Relaxed structures: Ti4CN3

In Ti4CN3, every Ti atom was replaced by Zr or Hf. Each began in the structure of Ti4CN3, and the atoms and the lattice relaxed within its symmetry.

Ti4CN3 (Pm-3m), relaxed in LAK (VASP):
{"group": "Pm-3m", "cell": {"a": 4.294}, "sites": [["C", "1a", 0, 0, 0], ["N", "3c", 0, 0.5, 0.5], ["Ti", "1b", 0.5, 0.5, 0.5], ["Ti", "3d", 0, 0, 0.5]]}

Hf4CN3 (Pm-3m), relaxed in LAK (VASP):
{"group": "Pm-3m", "cell": {"a": 4.574}, "sites": [["C", "1a", 0, 0, 0], ["Hf", "1b", 0.5, 0.5, 0.5], ["Hf", "3d", 0, 0, 0.5], ["N", "3c", 0, 0.5, 0.5]]}

Hf4CN3 (Pm-3m), held on the lattice of Ti4CN3, relaxed in PBEsol (Quantum ESPRESSO):
{"group": "Pm-3m", "cell": {"a": 4.225}, "sites": [["C", "1a", 0, 0, 0], ["Hf", "1b", 0.5, 0.5, 0.5], ["Hf", "3d", 0, 0, 0.5], ["N", "3c", 0, 0.5, 0.5]]}

Hf4CN3 (Pm-3m), held on the lattice of Ti4CN3, relaxed in PBE (VASP):
{"group": "Pm-3m", "cell": {"a": 4.268}, "sites": [["C", "1a", 0, 0, 0], ["Hf", "1b", 0.5, 0.5, 0.5], ["Hf", "3d", 0, 0, 0.5], ["N", "3c", 0, 0.5, 0.5]]}
